AlGaHfMoO8 (Cm)

AlGaHfMoO8 was derived from Ga2HfMoO8 (Cm; itself made from AlNbO4 by substitution) by replacing 50% of the Ga by Al in an ordered pattern.

We optimised the atoms and lattice with plane-wave r2SCAN in VASP, keeping the symmetry. We then ran G0W0@PBE (VASP) on the result. For comparison we relaxed it with the machine-learned potential PET-OMat-S+D3(BJ).

Computing times, on virtual CPUs of a shared Intel Xeon server
Method | k-points | One run
r2SCAN (VASP) | 7×7×4 | not given
SCAN (VASP) | 7×7×4 | not given
HSE06@PBE (GPAW) | 4×4×3 | 6 min on 8 CPUs
G0W0@PBE (VASP) | 3×3×2 | not given
PET-OMat-S+D3(BJ) | n/a | under 1 s on 1 CPU
One run is the wall time to compute the 12-atom cell from scratch, at fixed geometry with those k-points, plus any analysis of its bands, orbitals and charges, which differs between methods.

The G0W0@PBE gap is rough, as its k-mesh is coarse.

data_AlGaHfMoO8
_symmetry_space_group_name_H-M 'Cm'
_symmetry_Int_Tables_number 8
_cell_length_a 12.468
_cell_length_b 3.804
_cell_length_c 6.492
_cell_angle_alpha 90
_cell_angle_beta 107.49
_cell_angle_gamma 90
loop_
_atom_site_label
_atom_site_fract_x
_atom_site_fract_y
_atom_site_fract_z
O1 0.3734 0 0.7926
O2 0.6488 0 0.1948
O3 0.7459 0 0.853
O4 0.2654 0 0.1377
O5 0.8575 0 0.4922
O6 0.1376 0 0.5349
O7 0.934 0 0.1257
O8 0.0449 0 0.8582
Al1 0.7972 0 0.1785
Ga1 0.1977 0 0.8214
Mo1 0.8943 0 0.777
Hf1 0.1032 0 0.2341

Property | Method and value
Band gap (eV) | r2SCAN gives 1.96, G0W0@PBE gives 3.51
Formation energy (eV/atom) | r2SCAN gives −2.737
Volume per atom (Å³) | r2SCAN gives 12.24, PET-OMat-S+D3(BJ) gives 12.41
Harmonic-mean electron mass (m_e) | r2SCAN gives 2.007

In r2SCAN the gap is indirect; the valence edge is mainly O p; the conduction edge is mainly Mo d and O p.

At 0 K, PET-OMat-S+D3(BJ) finds it unstable, with imaginary vibration at the zone centre (down to 135i cm⁻¹).